Relaxed structures: Sr4Ca3Au2

Films of Sr4Ca3Au2 with (010) faces were cut to different thicknesses. Each has the bulk's composition, and bare surfaces. Indices refer to the conventional cell of the ordered crystal (C2/m). The in-plane lattice was held at the bulk's, and all atoms relaxed.

Sr4Ca3Au2 (C2/m), relaxed in AM05 (SIESTA):
{"group": "C2/m", "cell": {"a": 18.292, "b": 4.141, "c": 9.834, "beta": 115.51}, "sites": [["Au", "4i", 0.1045, 0.5, 0.9343], ["Ca", "2a", 0, 0, 0], ["Ca", "4i", 0.0723, 0, 0.694], ["Sr", "4i", 0.1265, 0.5, 0.3767], ["Sr", "4i", 0.2328, 0, 0.1509]]}

The (010) surface of Sr4Ca3Au2 (C2/m), 4.1 Å film, relaxed in r2SCAN (our DFT code):
18
Lattice="17.0171 -0.0679 0 -1.3722 10.0866 0 0 0 15.0732" pbc="T T F"
Ca 7.822 5.009 5.183
Sr 3.406 3.289 5.902
Sr 12.239 6.729 5.902
Ca 6.839 1.008 6.041
Ca 8.806 9.011 6.041
Sr 15.561 1.404 6.813
Sr 0.084 8.615 6.813
Au 6.251 3.507 7.233
Au 9.394 6.511 7.233
Au 1.572 1.502 7.84
Au 14.073 8.517 7.84
Sr 9.279 3.538 8.26
Sr 6.366 6.481 8.26
Ca 0.983 4.001 9.032
Ca 14.662 6.017 9.032
Sr 4.416 1.72 9.172
Sr 11.229 8.299 9.172
Ca 0 0 9.891

The (010) surface of Sr4Ca3Au2 (C2/m), 4.1 Å film, relaxed in PBEsol (our DFT code):
18
Lattice="16.667 -0.0076 0 -1.3091 9.8625 0 0 0 15.0732" pbc="T T F"
Ca 7.679 4.927 5.202
Sr 3.319 3.291 5.942
Sr 12.039 6.564 5.942
Ca 6.675 0.99 6.015
Ca 8.683 8.865 6.015
Sr 15.236 1.487 6.844
Sr 0.122 8.368 6.844
Au 6.124 3.465 7.242
Au 9.234 6.39 7.242
Au 1.555 1.463 7.831
Au 13.803 8.392 7.831
Sr 9.11 3.433 8.229
Sr 6.248 6.422 8.229
Sr 4.36 1.636 9.131
Ca 1.004 3.937 9.058
Ca 14.353 5.917 9.058
Sr 10.997 8.219 9.131
Ca 0 0 9.871

The (010) surface of Sr4Ca3Au2 (C2/m), 6.2 Å film, relaxed in r2SCAN (our DFT code):
27
Lattice="17.0171 -0.0679 0 -1.3722 10.0866 0 0 0 17.1465" pbc="T T F"
Sr 15.458 1.488 5.616
Sr 0.187 8.53 5.616
Sr 3.767 3.779 6.173
Sr 11.878 6.239 6.173
Au 1.473 1.56 6.516
Au 14.172 8.459 6.516
Ca 7.094 1.283 6.805
Ca 7.822 5.009 6.826
Ca 8.551 8.736 6.805
Ca 0 0 8.573
Sr 3.651 0.721 8.573
Sr 10.749 2.73 8.573
Au 5.858 3.436 8.573
Ca 0.663 3.577 8.573
Ca 14.982 6.442 8.573
Au 9.787 6.583 8.573
Sr 4.896 7.289 8.573
Sr 11.994 9.298 8.573
Ca 7.094 1.283 10.342
Ca 7.822 5.009 10.32
Ca 8.551 8.736 10.342
Au 1.473 1.56 10.63
Au 14.172 8.459 10.63
Sr 3.767 3.779 10.974
Sr 11.878 6.239 10.974
Sr 15.458 1.488 11.531
Sr 0.187 8.53 11.531

The (010) surface of Sr4Ca3Au2 (C2/m), 6.2 Å film, relaxed in PBEsol (our DFT code):
27
Lattice="16.667 -0.0076 0 -1.3091 9.8625 0 0 0 17.1465" pbc="T T F"
Sr 15.11 1.548 5.688
Sr 0.248 8.307 5.688
Sr 3.689 3.717 6.14
Sr 11.669 6.138 6.14
Au 1.451 1.531 6.518
Au 13.907 8.324 6.518
Ca 6.943 1.285 6.826
Ca 7.679 4.927 6.827
Ca 8.415 8.57 6.826
Ca 0 0 8.573
Sr 3.588 0.733 8.573
Sr 10.545 2.767 8.573
Au 5.706 3.436 8.573
Ca 0.699 3.529 8.573
Ca 14.659 6.325 8.573
Au 9.652 6.419 8.573
Sr 4.813 7.088 8.573
Sr 11.769 9.122 8.573
Ca 6.943 1.285 10.321
Ca 7.679 4.927 10.319
Ca 8.415 8.57 10.321
Au 1.451 1.531 10.628
Au 13.907 8.324 10.628
Sr 3.689 3.717 11.006
Sr 11.669 6.138 11.006
Sr 15.11 1.548 11.459
Sr 0.248 8.307 11.459

The (010) surface of Sr4Ca3Au2 (C2/m), 8.3 Å film, relaxed in r2SCAN (our DFT code):
36
Lattice="17.0171 -0.0679 0 -1.3722 10.0866 0 0 0 19.2197" pbc="T T F"
Sr 15.354 1.517 6.231
Sr 3.433 3.742 6.162
Sr 12.212 6.277 6.162
Sr 0.291 8.502 6.231
Ca 6.971 1.19 6.417
Ca 7.822 5.009 6.37
Ca 8.674 8.829 6.417
Au 1.315 1.532 7.055
Au 14.33 8.487 7.055
Au 5.928 3.362 8.044
Au 9.717 6.656 8.044
Sr 10.637 2.536 8.205
Sr 5.008 7.482 8.205
Sr 3.754 0.832 8.755
Sr 11.891 9.186 8.755
Ca 0.601 3.598 9.094
Ca 15.043 6.421 9.094
Ca 0 0 9.323
Ca 7.822 5.009 9.897
Ca 7.221 1.411 10.126
Ca 8.424 8.607 10.126
Sr 4.068 4.177 10.465
Sr 11.577 5.842 10.465
Sr 14.203 2.405 11.015
Sr 1.442 7.614 11.015
Au 1.894 1.647 11.176
Au 13.75 8.372 11.176
Au 6.507 3.477 12.165
Au 9.138 6.541 12.165
Ca 0 0 12.85
Ca 0.851 3.82 12.803
Ca 14.793 6.199 12.803
Sr 9.485 3.424 12.989
Sr 6.159 6.594 12.989
Sr 4.39 1.268 13.058
Sr 11.255 8.751 13.058

The (010) surface of Sr4Ca3Au2 (C2/m), 8.3 Å film, relaxed in PBEsol (our DFT code):
36
Lattice="16.667 -0.0076 0 -1.3091 9.8625 0 0 0 19.2197" pbc="T T F"
Sr 3.354 3.72 6.2
Sr 12.004 6.135 6.2
Sr 15 1.574 6.281
Sr 0.358 8.281 6.281
Ca 7.679 4.927 6.386
Ca 6.822 1.172 6.455
Ca 8.536 8.682 6.455
Au 1.295 1.5 7.049
Au 14.063 8.355 7.049
Au 5.808 3.337 8.07
Au 9.55 6.518 8.07
Sr 10.397 2.543 8.25
Sr 4.961 7.311 8.25
Sr 3.7 0.827 8.744
Sr 11.658 9.028 8.744
Ca 0.608 3.531 9.084
Ca 14.749 6.324 9.084
Ca 0 0 9.302
Ca 7.679 4.927 9.918
Ca 7.07 1.396 10.135
Ca 8.287 8.459 10.135
Sr 3.979 4.1 10.476
Sr 11.379 5.755 10.476
Sr 13.949 2.376 10.97
Sr 1.409 7.478 10.97
Au 1.871 1.59 11.15
Au 13.487 8.265 11.15
Au 6.384 3.427 12.171
Au 8.974 6.428 12.171
Ca 0 0 12.834
Ca 0.857 3.755 12.765
Ca 14.501 6.1 12.765
Sr 9.346 3.346 12.938
Sr 6.012 6.509 12.938
Sr 4.325 1.208 13.019
Sr 11.033 8.647 13.019
